Relaxed structures: KAuI4

One point defect at a time was put into KAuI4: K vacancy; H interstitial. The perfect cell has 24 atoms. Its lattice was held, and the atoms relaxed.

KAuI4 (P21/c), relaxed in r2SCAN:
{"group": "P2_1/c", "cell": {"a": 9.976, "b": 7.079, "c": 14.297, "beta": 103.15}, "sites": [["Au", "2a", 0, 0, 0], ["Au", "2b", 0.5, 0, 0], ["I", "4e", 0.0858, 0.5689, 0.6871], ["I", "4e", 0.1486, 0.7073, 0.9627], ["I", "4e", 0.3522, 0.2126, 0.4122], ["I", "4e", 0.4964, 0.1526, 0.1691], ["K", "4e", 0.1988, 0.0641, 0.6853]]}

KAuI4 (P21/c), relaxed in PBEsol:
{"group": "P2_1/c", "cell": {"a": 9.832, "b": 6.869, "c": 13.909, "beta": 103.32}, "sites": [["Au", "2a", 0, 0, 0], ["Au", "2b", 0.5, 0, 0], ["I", "4e", 0.0865, 0.5737, 0.6912], ["I", "4e", 0.1548, 0.705, 0.9608], ["I", "4e", 0.3594, 0.199, 0.4092], ["I", "4e", 0.4921, 0.1516, 0.1729], ["K", "4e", 0.1968, 0.0658, 0.6847]]}

A neutral K vacancy in KAuI4 (P21/c), 24-atom cell, spin-polarized, relaxed in r2SCAN:
23
Lattice="0 -7.0789 0 -9.9737 0 0.1936 2.9812 0 -13.9827" pbc="T T T"
Au 2.944 -7.073 -13.909
I 1.329 -2.007 -13.253
I -0.968 -5.066 -12.619
I -2.716 -1.163 -11.582
I -6.688 -6.453 -11.172
K 0.155 -6.729 -9.625
I 1.406 -3.072 -9.574
I -2.83 -4.428 -9.368
I -4.505 -1.412 -8.245
I -6.815 -5.65 -7.289
Au -3.437 -3.468 -6.979
Au -8.434 -3.59 -6.777
I -0.075 -1.523 -6.486
I -2.288 -5.538 -5.794
I -4.108 -2.443 -4.626
K -7.203 -0.464 -4.15
I -8.243 -4.08 -4.149
K -1.464 -3.991 -2.452
I -0.389 -0.532 -2.517
I -4.49 -5.99 -2.26
I -6.044 -2.143 -1.157
I -8.428 -5.02 -0.329
Au -5.039 -0.037 0.091

A neutral K vacancy in KAuI4 (P21/c), 24-atom cell, spin-polarized, relaxed in PBEsol:
23
Lattice="0 -6.869 0 -9.83 0 0.191 2.9421 0 -13.5946" pbc="T T T"
Au -6.891 -6.821 -13.267
I 1.282 -1.921 -12.799
I -0.987 -4.859 -12.258
I -2.768 -1.115 -11.205
I -6.559 -6.168 -10.741
I 1.378 -2.933 -9.373
K 0.134 -6.507 -9.34
I -2.742 -4.341 -9.192
I -4.466 -1.351 -8.124
I -6.657 -5.498 -7.146
Au -3.398 -3.378 -6.827
Au -8.317 -3.493 -6.597
I -0.144 -1.477 -6.283
I -2.303 -5.446 -5.608
I -4.061 -2.348 -4.484
K -7.109 -0.501 -4.071
I -8.108 -4.003 -3.987
K -1.427 -3.869 -2.366
I -0.356 -0.507 -2.437
I -4.369 -5.87 -2.276
I -5.916 -2.185 -1.15
I -8.227 -4.801 -0.273
Au -4.977 -0.057 0.081

A neutral H interstitial in KAuI4 (P21/c), 24-atom cell, relaxed in r2SCAN:
25
Lattice="0 -7.0789 0 -9.9737 0 0.1936 2.9812 0 -13.9827" pbc="T T T"
Au -7.009 -7.025 -13.697
I 1.4 -2.078 -13.209
I -0.442 -4.97 -13.066
I -2.476 -0.697 -11.429
K -5.369 -2.977 -11.315
I -6.504 -6.531 -11.129
K 0.305 -6.528 -9.649
I 1.334 -3.025 -9.559
I -2.933 -4.594 -9.119
I -4.614 -1.398 -8.055
I -6.857 -5.568 -7.167
Au 1.47 -3.503 -6.941
Au -3.455 -3.424 -6.796
I -0.201 -1.453 -6.529
I -2.213 -5.444 -5.575
I -4.2 -2.465 -4.369
I -8.309 -3.943 -4.117
K -7.566 -0.438 -4.107
H -4.275 -0.433 -3.401
I -4.601 -6.086 -2.485
I -0.62 -0.39 -2.485
K -1.422 -3.923 -2.314
I -6.439 -2.048 -0.914
I -8.34 -4.966 -0.416
Au -4.967 -7.048 0.053

A neutral H interstitial in KAuI4 (P21/c), 24-atom cell, relaxed in PBEsol:
25
Lattice="0 -6.869 0 -9.83 0 0.191 2.9421 0 -13.5946" pbc="T T T"
Au 2.905 -6.771 -13.488
I 1.275 -1.957 -12.798
I -0.4 -4.736 -12.71
I -2.582 -0.463 -11.074
K -5.338 -2.841 -11.018
I -6.473 -6.26 -10.743
K 0.256 -6.301 -9.317
I 1.296 -2.878 -9.316
I -2.948 -4.601 -8.941
I -4.482 -1.318 -7.907
I -6.702 -5.428 -6.995
Au 1.449 -3.414 -6.727
Au -3.369 -3.345 -6.645
I -0.25 -1.414 -6.283
I -2.142 -5.356 -5.418
I -4.162 -2.46 -4.195
K -7.388 -0.461 -3.987
I -8.175 -3.888 -3.931
H -4.167 -0.599 -3.418
I -4.443 -5.921 -2.469
I -0.564 -0.408 -2.454
K -1.391 -3.836 -2.204
I -6.302 -2.033 -0.878
I -8.153 -4.789 -0.401
Au -4.904 -6.777 0.024
